Trigonal K5CuP2 from first principles

K5CuP2 was derived from Cs5CuBi2 (R-3m) by replacing Cs by K, then replacing Bi by P.

Method
HSE06: hybrid DFT (VASP), gave the structure
r2SCAN: meta-GGA DFT (VASP), relaxed for itself
PET-OMat-S: machine-learned potential, relaxed for itself
sX-LDA: hybrid DFT (VASP), at the HSE06 geometry

Computing times, on virtual CPUs of a shared Intel Xeon server
Method | k-points | One run
HSE06 (VASP) | 3×3×3 | 5.4 min on 8 CPUs
r2SCAN (VASP) | 5×5×5 | 3 min on 4 CPUs
sX-LDA (VASP) | 3×3×3 | 7.4 min on 8 CPUs
PET-OMat-S | n/a | under 1 s on 1 CPU
One run is the wall time to compute the 8-atom cell from scratch, at fixed geometry with those k-points, plus any analysis of its bands, orbitals and charges, which differs between methods. Semilocal runs correct the energies, forces and stresses of HSE06 (VASP) and sX-LDA (VASP) for a coarse k-mesh, and a single run's time leaves them out.

The formation energy's elemental references include orthorhombic P. sX-LDA is the LDA with full exact exchange under Thomas-Fermi (exponential) screening. This is VASP's form of it, with one range for all crystals, so its errors needn't be those of other published forms. sX-LDA typically makes a semiconductor's gap 0.5 eV too narrow. The HSE06 k-mesh is coarse, which can put its gap about 0.05 eV off.

Structure
The crystal is trigonal (R-3m). Its primitive cell in extended XYZ format, in Å:
8
Lattice="-2.8019 4.853 0 2.8019 4.853 0 -2.8019 -1.6177 -8.6387" pbc="T T T"
Cu -2.802 1.618 -4.319
K 0 0 0
K 0 3.235 -5.162
K -2.802 4.853 -3.476
K 0 3.235 -1.301
K -2.802 4.853 -7.337
P -2.802 1.618 -6.556
P 0 6.471 -2.082

Stability
At 0 K, PBEsol in the program VASP finds no imaginary vibration at the zone centre.

Properties
Property | Method and value
Band gap (eV) | HSE06 gives 1.64, r2SCAN gives 1.40, sX-LDA gives 1.09
Formation energy (eV/atom) | HSE06 gives −0.304, r2SCAN gives −0.389, PET-OMat-S gives −0.282
Volume per atom (Å³) | HSE06 gives 29.37, r2SCAN gives 28.91, PET-OMat-S gives 29.81
Bulk modulus (GPa) | PET-OMat-S gives 19
Harmonic-mean electron mass (m_e) | HSE06 gives 0.247, r2SCAN gives 0.274, sX-LDA gives 0.205
Shear modulus (GPa) | PET-OMat-S gives 12
Debye temperature from elasticity (K) | PET-OMat-S gives 250
Highest TO phonon at Γ (cm⁻¹) | PET-OMat-S gives 317

In HSE06 the gap is indirect; the conduction edge is mainly P s, K s and Cu d.